Relaxed structures: HgZn2SeTe2

Films of HgZn2SeTe2 with (11-20) faces were cut to different thicknesses. Each has the bulk's composition, and bare surfaces. Indices refer to the conventional cell of the ordered crystal (P3m1). The in-plane lattice was held at the bulk's, and all atoms relaxed.

HgZn2SeTe2 (P3m1), relaxed in PBEsol (GPAW):
{"group": "P3m1", "cell": {"a": 4.285, "c": 10.604}, "sites": [["Hg", "1a", 0, 0, 0.185], ["Se", "1a", 0, 0, 0.4331], ["Te", "1b", "1/3", "2/3", 0.7426], ["Te", "1c", "2/3", "1/3", 0.0705], ["Zn", "1b", "1/3", "2/3", 0.4943], ["Zn", "1c", "2/3", "1/3", 0.8244]]}

The (11-20) surface of HgZn2SeTe2 (P3m1), 4.3 Å film, relaxed in PBEsol (GPAW):
12
Lattice="10.6046 0 0 0 7.4214 0 0 0 15.1467" pbc="T T F"
Te 9.962 1.026 6.02
Te 2.778 3.618 6.301
Se 6.207 5.938 6.552
Zn 1.655 1.442 7.143
Zn 5.158 3.903 7.291
Hg 8.706 6.337 7.288
Zn 5.158 0.192 7.856
Hg 8.706 2.626 7.859
Zn 1.655 5.153 8.003
Se 6.207 2.227 8.595
Te 2.778 7.329 8.846
Te 9.962 4.737 9.127

The (11-20) surface of HgZn2SeTe2 (P3m1), 6.4 Å film, relaxed in PBEsol (GPAW):
18
Lattice="10.6046 0 0 0 7.4214 0 0 0 17.2933" pbc="T T F"
Te 9.808 1.322 6.088
Te 2.768 3.704 6.35
Se 6.013 6.065 6.569
Zn 1.636 1.465 6.936
Hg 8.568 6.426 6.862
Zn 5.216 3.868 7.155
Se 6.238 2.241 8.647
Hg 9.022 2.18 8.647
Zn 2.002 4.738 8.647
Te 9.965 4.824 8.647
Zn 5.407 7.238 8.647
Te 2.742 7.291 8.647
Zn 5.216 3.868 10.138
Zn 1.636 1.465 10.357
Hg 8.568 6.426 10.432
Se 6.013 6.065 10.724
Te 2.768 3.704 10.943
Te 9.808 1.322 11.206

The (11-20) surface of HgZn2SeTe2 (P3m1), 8.6 Å film, relaxed in PBEsol (GPAW):
24
Lattice="10.6046 0 0 0 7.4214 0 0 0 19.44" pbc="T T F"
Te 9.885 1.234 5.916
Te 2.751 3.718 6.33
Se 6.017 6.087 6.639
Zn 1.63 1.491 6.993
Hg 8.574 6.483 6.964
Zn 5.14 3.933 7.294
Hg 8.852 2.331 8.25
Zn 1.887 4.839 8.514
Zn 5.404 7.313 8.638
Se 6.172 2.315 8.747
Te 2.741 7.339 8.717
Te 9.876 4.868 8.769
Te 9.876 1.158 10.671
Te 2.741 3.628 10.723
Se 6.172 6.025 10.693
Zn 5.404 3.602 10.802
Zn 1.887 1.128 10.926
Hg 8.852 6.041 11.19
Zn 5.14 0.223 12.146
Zn 1.63 5.201 12.447
Hg 8.574 2.772 12.476
Se 6.017 2.376 12.801
Te 2.751 0.007 13.11
Te 9.885 4.945 13.524
